Crystal record: Al2B4N5As (P3m1)

Al2B4N5As was built from Al2B4N5P (P3m1; itself made from BN by substitution) by replacing P by As.

How was it computed?
We optimised the atoms and lattice with plane-wave PBE+D3(BJ) in VASP, keeping the symmetry.

Computing times, on virtual CPUs of a shared server
Method | k-points | One run
PBE+D3(BJ) (VASP) | 13×13×2 | 3.1 min on 1 CPU
One run is the wall time to compute the 12-atom cell from scratch, at fixed geometry with those k-points, plus any analysis of its bands, orbitals and charges, which differs between methods.

A machine-learned potential finds that this structure, once disturbed, distorts and gains at least 251 meV per atom. The density of states is a broadened average over interpolated bands, and can be 20% or more from the value at the Fermi level itself.

Where are the atoms?
The crystal is trigonal (P3m1). Its primitive cell in POSCAR format:
Al2B4N5As
1.0
2.6793 0 0
-1.3397 2.3204 0
0 0 18.4734
B N Al As
4 5 2 1
Direct
0 0 0.0934
0 0 0.5622
0 0 0.0022
0 0 0.7402
0.6667 0.3333 0.1274
0.3333 0.6667 0.2681
0.6667 0.3333 0.4069
0.3333 0.6667 0.564
0.6667 0.3333 0.7412
0 0 0.2153
0 0 0.3514
0.3333 0.6667 0.9277

What does the calculation predict?
Formation energy (eV/atom): PBE+D3(BJ) gives −0.321
Volume per atom (Å³): PBE+D3(BJ) gives 9.57
Density of states within 0.4 eV of E_F (states/eV per atom): PBE+D3(BJ) gives 0.16

It has no band gap in PBE+D3(BJ), and the states at the Fermi level are mainly N p.